Relaxed structures: Ge2Si

In Ge2Si, one Si atom in 8 (site 2 of 4) was replaced by B or Ga. All runs used one cell of 24 atoms, in which the atoms and the lattice relaxed.

B substituting for Si (site 2 of 4) in Ge2Si (Pm), 1 in 8, relaxed in r2SCAN (VASP):
24
Lattice="5.5163 3.8988 0.0002 -5.5163 3.8988 -0.0002 0.0004 3.8988 11.7348" pbc="T T T"
Si -0.038 3.899 0.017
Ge 4.168 3.899 1.912
Ge -1.328 3.899 2.047
Ge -2.796 5.845 1.961
Ge 2.721 5.851 1.962
Ge 1.417 5.826 4.012
Ge -4.099 5.87 4.012
Ge -0.002 7.798 3.955
Ge -0.103 3.899 4.202
B -1.325 3.899 5.93
Ge -2.559 5.659 5.905
Ge 2.957 6.037 5.905
Si -1.377 7.798 5.914
Si -0.115 3.899 7.576
Ge 1.355 5.823 7.769
Ge -4.161 5.874 7.769
Si -0.003 7.798 7.809
Ge 4.124 7.798 9.649
Si -2.801 5.849 9.73
Si 2.715 5.847 9.731
Ge -1.403 7.798 9.773
Si -0.038 3.899 11.641
Ge 1.348 5.848 11.686
Ge 1.348 9.747 11.686

B substituting for Si (site 2 of 4) in Ge2Si (Pm), 1 in 8, relaxed in PBE (GPAW):
24
Lattice="5.5837 3.9477 0.0003 -5.5837 3.9477 -0.0003 0.0006 3.9477 11.8802" pbc="T T T"
Si -0.043 3.948 0.014
Ge 4.221 3.948 1.934
Ge -2.832 5.918 1.983
Ge 2.752 5.925 1.984
Ge -1.341 3.948 2.076
Ge 0.002 7.895 4.009
Ge -4.143 5.947 4.07
Ge 1.441 5.896 4.07
Ge -0.107 3.948 4.268
B -1.337 3.948 6.012
Ge -2.577 5.723 5.983
Ge 3.007 6.12 5.984
Si -1.39 7.895 5.994
Si -0.121 3.948 7.661
Ge -4.215 5.949 7.861
Ge 1.368 5.894 7.861
Si -0.004 7.895 7.903
Si -2.839 5.922 9.846
Si 2.744 5.921 9.846
Ge 4.17 7.895 9.761
Ge -1.425 7.895 9.891
Si -0.043 3.948 11.778
Ge 1.36 5.921 11.825
Ge 1.36 9.869 11.825

Ga substituting for Si (site 2 of 4) in Ge2Si (Pm), 1 in 8, relaxed in r2SCAN (VASP):
24
Lattice="5.5898 3.9544 -0.0015 -5.5898 3.9544 0.0015 -0.0032 3.9544 11.9074" pbc="T T T"
Ge -1.344 3.954 1.915
Ge 4.231 3.954 1.976
Ge -2.799 5.925 1.96
Ge 2.791 5.938 1.959
Ge -0.039 3.954 3.977
Ge 1.421 5.911 3.982
Ge -4.169 5.952 3.984
Ge -0.005 7.909 4.03
Ga -1.367 3.954 6.011
Ge -2.77 5.945 5.989
Ge 2.82 5.918 5.987
Si -1.398 7.909 5.999
Si -0.015 7.909 7.918
Si -0.023 3.954 7.984
Ge -4.221 5.945 7.968
Ge 1.369 5.919 7.966
Si -2.806 5.926 9.912
Si 2.784 5.937 9.91
Ge -1.421 7.909 9.882
Ge 4.183 7.909 9.941
Si -0.011 7.909 11.839
Ge 1.376 5.931 11.857
Si 5.579 7.909 11.901
Ge 1.376 9.887 11.857

Ga substituting for Si (site 2 of 4) in Ge2Si (Pm), 1 in 8, relaxed in PBE (GPAW):
24
Lattice="5.6621 4.0109 -0.0004 -5.6621 4.0109 0.0004 -0.0009 4.0109 12.0721" pbc="T T T"
Ge -1.359 4.011 1.931
Ge 4.288 4.011 2.005
Ge -2.835 6.01 1.981
Ge 2.828 6.023 1.981
Ge -0.038 4.011 4.023
Ge -4.219 6.039 4.04
Ge 1.443 5.993 4.039
Ge -0.001 8.022 4.092
Ga -1.382 4.011 6.098
Ge -2.802 6.036 6.075
Ge 2.86 5.997 6.075
Si -1.41 8.022 6.09
Si -0.016 8.022 8.025
Si -0.019 4.011 8.108
Ge -4.277 6.029 8.081
Ge 1.385 6.003 8.081
Si -2.841 6.009 10.048
Si 2.821 6.023 10.047
Ge -1.442 8.022 10.013
Ge 4.236 8.022 10.086
Ge 1.392 6.016 12.015
Si -0.01 8.022 11.991
Ge 1.392 10.028 12.015
Si 5.653 8.022 12.067
